Relaxed structures: NiCu6Zn

Biaxial strain was applied to NiCu6Zn in the (001) plane. Positive strain is tensile. The atoms and the rest of the lattice relaxed, so that the only stress is the imposed one.

NiCu6Zn (P4/mmm), relaxed in PBEsol (VASP):
{"group": "P4/mmm", "cell": {"a": 5.064, "c": 3.563}, "sites": [["Cu", "2f", 0, 0.5, 0], ["Cu", "4k", 0.2464, 0.2464, 0.5], ["Ni", "1a", 0, 0, 0], ["Zn", "1c", 0.5, 0.5, 0]]}

NiCu6Zn (P4/mmm), relaxed in optPBE-vdW (VASP):
{"group": "P4/mmm", "cell": {"a": 5.18, "c": 3.643}, "sites": [["Cu", "2f", 0, 0.5, 0], ["Cu", "4k", 0.2461, 0.2461, 0.5], ["Ni", "1a", 0, 0, 0], ["Zn", "1c", 0.5, 0.5, 0]]}

NiCu6Zn (P4/mmm), -1.5% biaxial strain in the (001) plane, relaxed in r2SCAN (VASP):
{"group": "P4/mmm", "cell": {"a": 5.009, "c": 3.647}, "sites": [["Cu", "2f", 0, 0.5, 0], ["Cu", "4k", 0.2467, 0.2467, 0.5], ["Ni", "1a", 0, 0, 0], ["Zn", "1c", 0.5, 0.5, 0]]}

NiCu6Zn (P4/mmm), -1.5% biaxial strain in the (001) plane, relaxed in PBEsol (VASP):
{"group": "P4/mmm", "cell": {"a": 4.988, "c": 3.635}, "sites": [["Cu", "2f", 0, 0.5, 0], ["Cu", "4k", 0.2467, 0.2467, 0.5], ["Ni", "1a", 0, 0, 0], ["Zn", "1c", 0.5, 0.5, 0]]}

NiCu6Zn (P4/mmm), -1.5% biaxial strain in the (001) plane, relaxed in optPBE-vdW (VASP):
{"group": "P4/mmm", "cell": {"a": 5.102, "c": 3.713}, "sites": [["Cu", "2f", 0, 0.5, 0], ["Cu", "4k", 0.2465, 0.2465, 0.5], ["Ni", "1a", 0, 0, 0], ["Zn", "1c", 0.5, 0.5, 0]]}

NiCu6Zn (P4/mmm), -0.75% biaxial strain in the (001) plane, relaxed in r2SCAN (VASP):
{"group": "P4/mmm", "cell": {"a": 5.047, "c": 3.61}, "sites": [["Cu", "2f", 0, 0.5, 0], ["Cu", "4k", 0.2464, 0.2464, 0.5], ["Ni", "1a", 0, 0, 0], ["Zn", "1c", 0.5, 0.5, 0]]}

NiCu6Zn (P4/mmm), -0.75% biaxial strain in the (001) plane, relaxed in PBEsol (VASP):
{"group": "P4/mmm", "cell": {"a": 5.026, "c": 3.601}, "sites": [["Cu", "2f", 0, 0.5, 0], ["Cu", "4k", 0.2466, 0.2466, 0.5], ["Ni", "1a", 0, 0, 0], ["Zn", "1c", 0.5, 0.5, 0]]}

NiCu6Zn (P4/mmm), -0.75% biaxial strain in the (001) plane, relaxed in optPBE-vdW (VASP):
{"group": "P4/mmm", "cell": {"a": 5.141, "c": 3.679}, "sites": [["Cu", "2f", 0, 0.5, 0], ["Cu", "4k", 0.2463, 0.2463, 0.5], ["Ni", "1a", 0, 0, 0], ["Zn", "1c", 0.5, 0.5, 0]]}

NiCu6Zn (P4/mmm), +0.75% biaxial strain in the (001) plane, relaxed in r2SCAN (VASP):
{"group": "P4/mmm", "cell": {"a": 5.123, "c": 3.529}, "sites": [["Cu", "2f", 0, 0.5, 0], ["Cu", "4k", 0.2459, 0.2459, 0.5], ["Ni", "1a", 0, 0, 0], ["Zn", "1c", 0.5, 0.5, 0]]}

NiCu6Zn (P4/mmm), +0.75% biaxial strain in the (001) plane, relaxed in PBEsol (VASP):
{"group": "P4/mmm", "cell": {"a": 5.102, "c": 3.523}, "sites": [["Cu", "2f", 0, 0.5, 0], ["Cu", "4k", 0.2462, 0.2462, 0.5], ["Ni", "1a", 0, 0, 0], ["Zn", "1c", 0.5, 0.5, 0]]}

NiCu6Zn (P4/mmm), +0.75% biaxial strain in the (001) plane, relaxed in optPBE-vdW (VASP):
{"group": "P4/mmm", "cell": {"a": 5.218, "c": 3.603}, "sites": [["Cu", "2f", 0, 0.5, 0], ["Cu", "4k", 0.2457, 0.2457, 0.5], ["Ni", "1a", 0, 0, 0], ["Zn", "1c", 0.5, 0.5, 0]]}

NiCu6Zn (P4/mmm), +1.5% biaxial strain in the (001) plane, relaxed in r2SCAN (VASP):
{"group": "P4/mmm", "cell": {"a": 5.162, "c": 3.493}, "sites": [["Cu", "2f", 0, 0.5, 0], ["Cu", "4k", 0.2457, 0.2457, 0.5], ["Ni", "1a", 0, 0, 0], ["Zn", "1c", 0.5, 0.5, 0]]}

NiCu6Zn (P4/mmm), +1.5% biaxial strain in the (001) plane, relaxed in PBEsol (VASP):
{"group": "P4/mmm", "cell": {"a": 5.14, "c": 3.484}, "sites": [["Cu", "2f", 0, 0.5, 0], ["Cu", "4k", 0.246, 0.246, 0.5], ["Ni", "1a", 0, 0, 0], ["Zn", "1c", 0.5, 0.5, 0]]}

NiCu6Zn (P4/mmm), +1.5% biaxial strain in the (001) plane, relaxed in optPBE-vdW (VASP):
{"group": "P4/mmm", "cell": {"a": 5.257, "c": 3.564}, "sites": [["Cu", "2f", 0, 0.5, 0], ["Cu", "4k", 0.2454, 0.2454, 0.5], ["Ni", "1a", 0, 0, 0], ["Zn", "1c", 0.5, 0.5, 0]]}

NiCu6Zn (P4/mmm), +1.5% biaxial strain in the (001) plane, other dimensions held, relaxed in r2SCAN (VASP):
{"group": "P4/mmm", "cell": {"a": 5.162, "c": 3.571}, "sites": [["Cu", "2f", 0, 0.5, 0], ["Cu", "4k", 0.2456, 0.2456, 0.5], ["Ni", "1a", 0, 0, 0], ["Zn", "1c", 0.5, 0.5, 0]]}

NiCu6Zn (P4/mmm), +1.5% biaxial strain in the (001) plane, other dimensions held, relaxed in PBEsol (VASP):
{"group": "P4/mmm", "cell": {"a": 5.14, "c": 3.563}, "sites": [["Cu", "2f", 0, 0.5, 0], ["Cu", "4k", 0.2459, 0.2459, 0.5], ["Ni", "1a", 0, 0, 0], ["Zn", "1c", 0.5, 0.5, 0]]}

NiCu6Zn (P4/mmm), +1.5% biaxial strain in the (001) plane, other dimensions held, relaxed in optPBE-vdW (VASP):
{"group": "P4/mmm", "cell": {"a": 5.257, "c": 3.643}, "sites": [["Cu", "2f", 0, 0.5, 0], ["Cu", "4k", 0.2453, 0.2453, 0.5], ["Ni", "1a", 0, 0, 0], ["Zn", "1c", 0.5, 0.5, 0]]}
